Li2BiSbO4 (P2/m)

Li2BiSbO4 was modelled from Li2BiSbS4 (P2/m) by replacing S by O.

We optimised the atoms and lattice with plane-wave r2SCAN in our DFT code, keeping the symmetry. We then ran the hybrid HSE06 (our DFT code) and the hybrid HISS+SOC (our DFT code) on the result. For comparison we relaxed it with PBEsol (our DFT code).

Computing times, on virtual CPUs of a shared AMD EPYC server
Method | k-points | One run
r2SCAN (our DFT code) | 5×8×5 | 37 s on 1 CPU
PBEsol (our DFT code) | 5×8×5 | 20 s on 1 CPU
r2SCAN+D3(BJ) (our DFT code) | 5×8×5 | 18 s on 1 CPU
TASK (VASP) | 5×8×5 | not given
HSE06 (our DFT code) | 3×4×3 | 26 s on 1 CPU
HISS+SOC (our DFT code) | 3×4×3 | 95 s on 2 CPUs
One run is the wall time to compute the 8-atom cell from scratch, at fixed geometry with those k-points, plus any analysis of its bands, orbitals and charges, which differs between methods.

A machine-learned potential finds that this structure, once disturbed, distorts and gains at least 210 meV per atom. HISS is a doubly range-separated hybrid on PBE, with exact exchange only at middle range.

Monoclinic, P2/m (No. 10), with a = 5.534 Å, b = 3.423 Å, c = 5.852 Å, β = 109.8°
Li 1a (0, 0, 0), 1f (0, 1/2, 1/2)
O 2m (0.243, 0, 0.746), 2n (0.244, 1/2, 0.258)
Sb 1g (1/2, 0, 1/2)
Bi 1e (1/2, 1/2, 0)

Li has 6 O at 2.26 to 2.38 Å; Bi has 6 O at 2.39 to 2.40 Å; Sb has 6 O at 2.34 to 2.36 Å.

At 0 K, r2SCAN finds it unstable, with imaginary vibration at the zone centre (down to 314i cm⁻¹).

Property | Method and value
Band gap (eV) | r2SCAN gives 0.71, HSE06 gives 1.25, PBEsol gives 0.43, HISS+SOC gives 1.49
Formation energy (eV/atom) | r2SCAN gives −1.294, PBEsol gives −1.307
Volume per atom (Å³) | r2SCAN gives 13.03, PBEsol gives 12.88
Bulk modulus (GPa) | PBEsol gives 76
Harmonic-mean electron mass (m_e) | r2SCAN gives 0.405, PBEsol gives 0.377
Harmonic-mean hole mass (m_e) | r2SCAN gives 1.13, PBEsol gives 1.11
Long-wavelength refractive index | r2SCAN gives 2.44
Shear modulus (GPa) | PBEsol gives 19

In r2SCAN the gap is indirect; the valence edge is mainly O p and Sb s; the conduction edge is mainly Sb p, Bi p and O s. The machine-learned potential SevenNet-0 has no result, as it relaxes the crystal to another structure.